Relaxed structures: CdZnSe2

Films of CdZnSe2 with (010) faces were cut to different thicknesses. Each has the bulk's composition, and bare surfaces. Indices refer to the conventional cell of the ordered crystal (Pmc21). On the hexagonal axes of the simpler crystal in which Zn and Cd aren't told apart, (010) is of the type {10-10}. The in-plane lattice was held at the bulk's, and all atoms relaxed.

CdZnSe2 (Pmc21), relaxed in LDA (CP2K):
{"group": "Pmc2_1", "cell": {"a": 4.08, "b": 7.137, "c": 6.739}, "sites": [["Cd", "2b", 0.5, 0.1702, 0.5033], ["Se", "2a", 0, 0.3503, 0.3587], ["Se", "2b", 0.5, 0.1804, 0.8909], ["Zn", "2a", 0, 0.338, 0.9988]]}

The (010) surface of CdZnSe2 (Pmc21), 7.2 Å film, relaxed in r2SCAN (VASP):
8
Lattice="6.8368 0 0 0 4.1405 0 0 0 17.7442" pbc="T T F"
Se 6.105 2.07 6.28
Cd 3.724 2.07 7.156
Zn 6.656 0 7.486
Se 2.328 0 7.899
Se 5.747 0 9.845
Zn 3.237 0 10.259
Cd 0.305 2.07 10.588
Se 2.687 2.07 11.464

The (010) surface of CdZnSe2 (Pmc21), 7.2 Å film, relaxed in PBEsol (GPAW):
8
Lattice="6.7797 0 0 0 4.1115 0 0 0 17.7442" pbc="T T F"
Se 6.055 2.056 6.29
Cd 3.699 2.056 7.178
Zn 6.591 0 7.505
Se 2.311 0 7.896
Se 5.701 0 9.848
Zn 3.201 0 10.239
Cd 0.309 2.056 10.566
Se 2.665 2.056 11.454

The (010) surface of CdZnSe2 (Pmc21), 7.2 Å film, relaxed in LDA (CP2K):
8
Lattice="6.74 0 0 0 4.0802 0 0 0 17.7442" pbc="T T F"
Se 6.029 2.04 6.31
Cd 3.669 2.04 7.168
Zn 6.558 0 7.52
Se 2.291 0 7.906
Se 5.661 0 9.838
Zn 3.188 0 10.224
Cd 0.299 2.04 10.576
Se 2.659 2.04 11.434

The (010) surface of CdZnSe2 (Pmc21), 14.4 Å film, relaxed in r2SCAN (VASP):
16
Lattice="6.8368 0 0 0 4.1405 0 0 0 24.9484" pbc="T T F"
Se 6.186 2.07 6.281
Cd 3.783 2.07 7.07
Zn 6.712 0 7.505
Se 2.388 0 7.808
Se 5.809 0 9.845
Zn 3.352 0 10.089
Se 2.611 2.07 11.225
Cd 6.783 2.07 11.162
Se 6.029 2.07 13.723
Cd 3.365 2.07 13.786
Zn 6.771 0 14.859
Se 2.391 0 15.103
Se 5.806 0 17.14
Zn 3.294 0 17.444
Cd 0.365 2.07 17.879
Se 2.768 2.07 18.667

The (010) surface of CdZnSe2 (Pmc21), 14.4 Å film, relaxed in PBEsol (GPAW):
16
Lattice="6.7797 0 0 0 4.1115 0 0 0 24.9484" pbc="T T F"
Se 6.137 2.056 6.33
Cd 3.764 2.056 7.142
Zn 6.646 0 7.561
Se 2.368 0 7.84
Se 5.766 0 9.884
Zn 3.318 0 10.107
Se 2.583 2.056 11.239
Cd 6.729 2.056 11.18
Se 5.973 2.056 13.709
Cd 3.339 2.056 13.768
Zn 6.708 0 14.841
Se 2.377 0 15.064
Se 5.758 0 17.109
Zn 3.256 0 17.387
Cd 0.374 2.056 17.807
Se 2.748 2.056 18.619

The (010) surface of CdZnSe2 (Pmc21), 14.4 Å film, relaxed in LDA (CP2K):
16
Lattice="6.74 0 0 0 4.0802 0 0 0 24.9484" pbc="T T F"
Se 6.109 2.04 6.375
Cd 3.732 2.04 7.16
Zn 6.611 0 7.6
Se 2.346 0 7.88
Se 5.731 0 9.899
Zn 3.305 0 10.128
Se 2.57 2.04 11.242
Cd 6.69 2.04 11.193
Se 5.94 2.04 13.707
Cd 3.32 2.04 13.755
Zn 6.675 0 14.821
Se 2.361 0 15.049
Se 5.716 0 17.069
Zn 3.241 0 17.348
Cd 0.362 2.04 17.789
Se 2.739 2.04 18.574

The (010) surface of CdZnSe2 (Pmc21), 21.6 Å film, relaxed in r2SCAN (VASP):
24
Lattice="6.8368 0 0 0 4.1405 0 0 0 32.1527" pbc="T T F"
Se 6.209 2.07 6.249
Cd 3.804 2.07 7.027
Zn 6.726 0 7.475
Se 2.406 0 7.754
Se 5.831 0 9.818
Zn 3.369 0 10.029
Cd 6.796 2.07 11.148
Se 2.627 2.07 11.167
Cd 3.406 2.07 13.715
Se 6.062 2.07 13.715
Zn 6.79 0 14.871
Se 2.412 0 15.02
Se 5.831 0 17.132
Zn 3.372 0 17.281
Se 2.643 2.07 18.438
Cd 6.824 2.07 18.438
Cd 3.378 2.07 21.004
Se 6.046 2.07 20.985
Zn 6.788 0 22.123
Se 2.412 0 22.334
Se 5.824 0 24.399
Zn 3.308 0 24.678
Cd 0.386 2.07 25.126
Se 2.79 2.07 25.904

The (010) surface of CdZnSe2 (Pmc21), 21.6 Å film, relaxed in PBEsol (GPAW):
24
Lattice="6.7797 0 0 0 4.1115 0 0 0 32.1527" pbc="T T F"
Se 6.162 2.056 6.342
Cd 3.785 2.056 7.14
Zn 6.666 0 7.575
Se 2.389 0 7.834
Se 5.789 0 9.9
Zn 3.34 0 10.1
Se 2.598 2.056 11.226
Cd 6.741 2.056 11.206
Cd 3.376 2.056 13.74
Se 6.002 2.056 13.74
Zn 6.727 0 14.885
Se 2.392 0 15.02
Se 5.782 0 17.133
Zn 3.337 0 17.268
Se 2.612 2.056 18.413
Cd 6.766 2.056 18.412
Cd 3.351 2.056 20.946
Se 5.988 2.056 20.927
Zn 6.729 0 22.053
Se 2.399 0 22.253
Se 5.779 0 24.319
Zn 3.276 0 24.578
Cd 0.395 2.056 25.013
Se 2.772 2.056 25.811

The (010) surface of CdZnSe2 (Pmc21), 21.6 Å film, relaxed in LDA (CP2K):
24
Lattice="6.74 0 0 0 4.0802 0 0 0 32.1527" pbc="T T F"
Se 6.135 2.04 6.424
Cd 3.753 2.04 7.187
Zn 6.629 0 7.654
Se 2.367 0 7.902
Se 5.753 0 9.95
Zn 3.325 0 10.146
Se 2.585 2.04 11.255
Cd 6.703 2.04 11.254
Cd 3.357 2.04 13.753
Se 5.968 2.04 13.77
Zn 6.691 0 14.899
Se 2.375 0 15.029
Se 5.745 0 17.124
Zn 3.321 0 17.254
Se 2.598 2.04 18.383
Cd 6.727 2.04 18.4
Cd 3.333 2.04 20.899
Se 5.955 2.04 20.898
Zn 6.695 0 22.007
Se 2.383 0 22.202
Se 5.737 0 24.251
Zn 3.259 0 24.499
Cd 0.383 2.04 24.965
Se 2.765 2.04 25.729
